Relaxed structures: MgY

In MgY, every Mg atom was replaced by Cu, Zn or Au. Each began in the structure of MgY, and the atoms and the lattice relaxed within its symmetry.

MgY (Pm-3m), relaxed in PBE (CP2K):
{"group": "Pm-3m", "cell": {"a": 3.831}, "sites": [["Mg", "1b", 0.5, 0.5, 0.5], ["Y", "1a", 0, 0, 0]]}

CuY (Pm-3m), relaxed in AM05 (VASP):
{"group": "Pm-3m", "cell": {"a": 3.433}, "sites": [["Cu", "1b", 0.5, 0.5, 0.5], ["Y", "1a", 0, 0, 0]]}

ZnY (Pm-3m), relaxed in AM05 (VASP):
{"group": "Pm-3m", "cell": {"a": 3.528}, "sites": [["Y", "1a", 0, 0, 0], ["Zn", "1b", 0.5, 0.5, 0.5]]}

ZnY (Pm-3m), relaxed in PBE (CP2K):
{"group": "Pm-3m", "cell": {"a": 3.586}, "sites": [["Y", "1a", 0, 0, 0], ["Zn", "1b", 0.5, 0.5, 0.5]]}

AuY (Pm-3m), relaxed in AM05 (VASP):
{"group": "Pm-3m", "cell": {"a": 3.552}, "sites": [["Au", "1b", 0.5, 0.5, 0.5], ["Y", "1a", 0, 0, 0]]}

AuY (Pm-3m), held on the lattice of MgY, relaxed in PBEsol (our DFT code):
{"group": "Pm-3m", "cell": {"a": 3.759}, "sites": [["Au", "1b", 0.5, 0.5, 0.5], ["Y", "1a", 0, 0, 0]]}

AuY (Pm-3m), held on the lattice of MgY, relaxed in AM05 (VASP):
{"group": "Pm-3m", "cell": {"a": 3.769}, "sites": [["Au", "1b", 0.5, 0.5, 0.5], ["Y", "1a", 0, 0, 0]]}

AuY (Pm-3m), held on the lattice of MgY, relaxed in r2SCAN (our DFT code):
{"group": "Pm-3m", "cell": {"a": 3.815}, "sites": [["Au", "1b", 0.5, 0.5, 0.5], ["Y", "1a", 0, 0, 0]]}

AuY (Pm-3m), held on the lattice of MgY, relaxed in PBE (CP2K):
{"group": "Pm-3m", "cell": {"a": 3.831}, "sites": [["Au", "1b", 0.5, 0.5, 0.5], ["Y", "1a", 0, 0, 0]]}
